Relaxed structures: HgBr2

In HgBr2, every Br atom was replaced by Cl or I. Each began in the structure of HgBr2, and the atoms and the lattice relaxed within its symmetry.

HgCl2 (Cmc21), relaxed in r2SCAN+D3(BJ) (VASP) (doubtful):
{"group": "Cmc2_1", "cell": {"a": 4.604, "b": 6.477, "c": 11.235}, "sites": [["Cl", "4a", 0, 0.0359, 0.1296], ["Cl", "4a", 0, 0.3923, 0.3702], ["Hg", "4a", 0, 0.3222, 0.0001]]}

HgCl2 (Cmc21), relaxed in rev-vdW-DF2 (Quantum ESPRESSO):
{"group": "Cmc2_1", "cell": {"a": 4.647, "b": 6.577, "c": 11.311}, "sites": [["Cl", "4a", 0, 0.0463, 0.1313], ["Cl", "4a", 0, 0.3975, 0.3688], ["Hg", "4a", 0, 0.3242, 0.9999]]}

HgI2 (Cmc21), relaxed in rev-vdW-DF2 (Quantum ESPRESSO):
{"group": "Cmc2_1", "cell": {"a": 4.623, "b": 7.575, "c": 13.714}, "sites": [["Hg", "4a", 0, 0.3507, 0.9999], ["I", "4a", 0, 0.0966, 0.1362], ["I", "4a", 0, 0.3954, 0.3639]]}

HgCl2 (Cmc21), held on the lattice of HgBr2, relaxed in r2SCAN+D3(BJ) (VASP) (doubtful):
{"group": "Cmc2_1", "cell": {"a": 4.493, "b": 6.876, "c": 12.519}, "sites": [["Cl", "4a", 0, 0.0804, 0.1202], ["Cl", "4a", 0, 0.3978, 0.3797], ["Hg", "4a", 0, 0.3415, 0.0001]]}

HgCl2 (Cmc21), held on the lattice of HgBr2, relaxed in rev-vdW-DF2 (Quantum ESPRESSO):
{"group": "Cmc2_1", "cell": {"a": 4.502, "b": 6.962, "c": 12.493}, "sites": [["Cl", "4a", 0, 0.0892, 0.1237], ["Cl", "4a", 0, 0.4056, 0.3762], ["Hg", "4a", 0, 0.3418, 0]]}
